Relaxed structures: PtS2

Biaxial strain was applied to PtS2 in the (0001) plane. Positive strain is tensile. The atoms and the rest of the lattice relaxed, so that the only stress is the imposed one.

PtS2 (P-3m1), -1.6% biaxial strain in the (0001) plane, relaxed in PBE+D3(BJ):
{"group": "P-3m1", "cell": {"a": 3.527, "c": 4.797}, "sites": [["Pt", "1a", 0, 0, 0], ["S", "2d", "1/3", "2/3", 0.258]]}

PtS2 (P-3m1), -0.8% biaxial strain in the (0001) plane, relaxed in PBE+D3(BJ) (doubtful):
{"group": "P-3m1", "cell": {"a": 3.555, "c": 4.726}, "sites": [["Pt", "1a", 0, 0, 0], ["S", "2d", "1/3", "2/3", 0.2585]]}

PtS2 (P-3m1), +0.8% biaxial strain in the (0001) plane, relaxed in PBE+D3(BJ):
{"group": "P-3m1", "cell": {"a": 3.613, "c": 4.603}, "sites": [["Pt", "1a", 0, 0, 0], ["S", "2d", "1/3", "2/3", 0.2586]]}

PtS2 (P-3m1), +1.6% biaxial strain in the (0001) plane, relaxed in PBE+D3(BJ):
{"group": "P-3m1", "cell": {"a": 3.641, "c": 4.551}, "sites": [["Pt", "1a", 0, 0, 0], ["S", "2d", "1/3", "2/3", 0.2582]]}

PtS2 (P-3m1), +1.6% biaxial strain in the (0001) plane, other dimensions held, relaxed in PBE+D3(BJ):
{"group": "P-3m1", "cell": {"a": 3.641, "c": 4.657}, "sites": [["Pt", "1a", 0, 0, 0], ["S", "2d", "1/3", "2/3", 0.2532]]}
